Relaxed structures: SrSc2HfO6

In SrSc2HfO6, every Sr atom was replaced by Ca or Ba. Each began in the structure of SrSc2HfO6, and the atoms and the lattice relaxed within its symmetry.

SrSc2HfO6 (P4/mmm), unstable to distortion according to a learned potential, relaxed in r2SCAN (VASP):
{"group": "P4/mmm", "cell": {"a": 3.935, "c": 8.129}, "sites": [["Hf", "1d", 0.5, 0.5, 0.5], ["O", "1a", 0, 0, 0], ["O", "1b", 0, 0, 0.5], ["O", "4i", 0, 0.5, 0.3058], ["Sc", "2g", 0, 0, 0.2597], ["Sr", "1c", 0.5, 0.5, 0]]}

CaSc2HfO6 (P4/mmm), unstable to distortion according to a learned potential, relaxed in r2SCAN (VASP):
{"group": "P4/mmm", "cell": {"a": 3.903, "c": 8.13}, "sites": [["Ca", "1c", 0.5, 0.5, 0], ["Hf", "1d", 0.5, 0.5, 0.5], ["O", "1a", 0, 0, 0], ["O", "1b", 0, 0, 0.5], ["O", "4i", 0, 0.5, 0.3056], ["Sc", "2g", 0, 0, 0.2581]]}

CaSc2HfO6 (P4/mmm), unstable to distortion according to a learned potential, relaxed in PBEsol (VASP):
{"group": "P4/mmm", "cell": {"a": 3.878, "c": 8.118}, "sites": [["Ca", "1c", 0.5, 0.5, 0], ["Hf", "1d", 0.5, 0.5, 0.5], ["O", "1a", 0, 0, 0], ["O", "1b", 0, 0, 0.5], ["O", "4i", 0, 0.5, 0.3068], ["Sc", "2g", 0, 0, 0.2577]]}
